Hexagonal LaYNi4In2 from first principles

The starting structure is a calculated one from the Open Quantum Materials Database.

Method
We optimised the atoms and lattice with plane-wave r2SCAN in our DFT code, keeping the symmetry. For comparison we relaxed it with the hybrid HSE06 (our DFT code) and PBEsol (our DFT code).

Computing times, on virtual CPUs of a shared AMD EPYC server
Method | k-points | One run
r2SCAN (our DFT code) | 10×10×5 | 71 s on 1 CPU
PBEsol (our DFT code) | 10×10×5 | 46 s on 1 CPU
r2SCAN+rVV10+SOC (our DFT code) | 10×10×5 | 90 s on 2 CPUs
HSE06 (our DFT code) | 8×8×4 | 64 s on 6 CPUs
One run is the wall time to compute the 8-atom cell from scratch, at fixed geometry with those k-points, plus any analysis of its bands, orbitals and charges, which differs between methods.

The properties listed below are for a state with no moment on Ni. The resistivity is only the part that phonons cause in a perfect, ordered crystal, by the Boltzmann equation with harmonic phonons and no thermal expansion. In tests, half of 74 compounds measured 1.1 to 2 times r2SCAN's value, or 1.2 to 2.1 times PBEsol's, in part from their defects. A quarter measured more, carbides often several times as much, and a few about a third less than was computed. The mean over directions is the inverse of the mean conductivity, and is near a polycrystal's value. HSE06 tends to make a metal's bands too wide and its moments too large, so a GGA is often nearer to measurement.

Structure
{"space_group": "P-6m2 (No. 187)", "abc_angstrom": [4.402, 4.402, 8.955], "angles": [90, 90, 120], "sites": [["Ni", "2i", 0.6667, 0.3333, 0.3227], ["Ni", "2g", 0, 0, 0.1977], ["Y", "1b", 0, 0, 0.5], ["In", "2h", 0.3333, 0.6667, 0.2642], ["La", "1e", 0.6667, 0.3333, 0]]}

Properties
Property | r2SCAN | HSE06 | PBEsol
Formation energy (eV/atom) | −0.378 | −0.425 | −0.378
Volume per atom (Å³) | 18.79 | 18.78 | 18.09
Resistivity from phonons at 300 K (mean over directions), in μΩ cm | 23.1 | n/a | 23.0
Bulk modulus (GPa) | n/a | 82 | 84

It has no band gap in r2SCAN. It has none in HSE06 either. GAM in the program VASP disagrees on the formation energy, giving −0.255 eV/atom.

Stability
At 0 K, r2SCAN finds no imaginary vibration in a supercell of 256 atoms.